Relaxed structures: In4GaP4As

Films of In4GaP4As with (010) faces were cut to different thicknesses. Each has the bulk's composition, and bare surfaces. Indices refer to the conventional cell of the ordered crystal (Cm). The in-plane lattice was held at the bulk's, and all atoms relaxed.

The (010) surface of In4GaP4As (Cm), 4.1 Å film, relaxed in PBEsol (Quantum ESPRESSO):
20
Lattice="20.633 -0.0002 0 -0.0048 5.8207 0 0 0 15.0594" pbc="T T F"
As 4.188 4.108 5.986
P 20.595 4.312 6.188
P 16.432 4.108 6.253
P 8.433 4.099 6.409
P 12.239 4.1 6.47
In 2.005 3.141 7.055
In 18.583 3.148 7.137
In 6.266 3.099 7.217
Ga 10.322 3.135 7.375
In 14.39 3.127 7.362
Ga 0.008 0.225 7.684
In 4.076 0.217 7.697
In 16.584 0.189 7.842
In 8.269 0.238 7.922
In 12.324 0.23 8.004
P 1.925 1.19 8.589
P 18.752 1.189 8.65
P 6.117 1.198 8.806
P 10.28 1.401 8.872
As 14.507 1.197 9.073

The (010) surface of In4GaP4As (Cm), 6.2 Å film, relaxed in PBEsol (Quantum ESPRESSO):
30
Lattice="20.633 -0.0002 0 -0.0048 5.8207 0 0 0 17.1187" pbc="T T F"
As 4.154 4.389 6.132
P 16.499 4.372 6.231
P 8.429 4.322 6.299
P 12.194 4.334 6.278
P 20.608 4.523 6.409
In 6.301 3.086 6.832
In 14.366 3.168 6.802
In 2.007 3.101 6.856
Ga 10.319 3.144 6.949
In 18.575 3.105 6.858
P 1.95 1.192 8.559
P 6.198 1.215 8.559
As 14.442 1.213 8.559
P 18.693 1.196 8.559
P 10.298 1.417 8.559
In 16.6 5.517 8.559
Ga -0.004 5.585 8.559
In 4.083 5.564 8.559
In 8.312 5.588 8.559
In 12.246 5.564 8.559
Ga 10.319 3.144 10.17
In 2.007 3.101 10.263
In 6.301 3.086 10.287
In 18.575 3.105 10.26
In 14.366 3.168 10.317
P 20.608 4.523 10.709
P 8.429 4.322 10.82
P 12.194 4.334 10.841
P 16.499 4.372 10.887
As 4.154 4.389 10.987

The (010) surface of In4GaP4As (Cm), 8.2 Å film, relaxed in PBEsol (Quantum ESPRESSO):
40
Lattice="20.633 -0.0002 0 -0.0048 5.8207 0 0 0 19.1781" pbc="T T F"
As 4.164 4.362 6.038
P 16.487 4.361 6.202
P 8.458 4.307 6.33
P 12.182 4.318 6.327
P 20.595 4.541 6.367
In 2.005 3.186 6.928
In 14.367 3.224 6.95
In 6.302 3.162 6.954
In 18.569 3.17 6.953
Ga 10.325 3.171 7.126
In 4.078 5.713 8.318
In 16.597 5.634 8.41
Ga 20.626 5.698 8.42
P 1.935 1.265 8.549
In 8.312 5.683 8.472
In 12.258 5.66 8.496
P 6.202 1.281 8.613
P 18.697 1.264 8.584
As 14.445 1.285 8.664
P 10.3 1.471 8.725
As 4.127 4.196 10.514
P 20.614 4.381 10.454
P 8.378 4.174 10.594
P 12.249 4.175 10.629
P 16.516 4.192 10.565
In 1.944 2.749 10.683
In 18.63 2.772 10.707
In 6.283 2.724 10.768
Ga 10.312 2.788 10.758
In 14.397 2.802 10.86
Ga 0.011 0.261 12.052
In 4.053 0.314 12.228
In 8.255 0.26 12.225
In 16.621 0.252 12.224
In 12.324 0.276 12.25
P 18.777 1.397 12.848
P 10.281 1.631 12.811
P 1.868 1.408 12.851
P 6.172 1.45 12.976
As 14.483 1.451 13.14
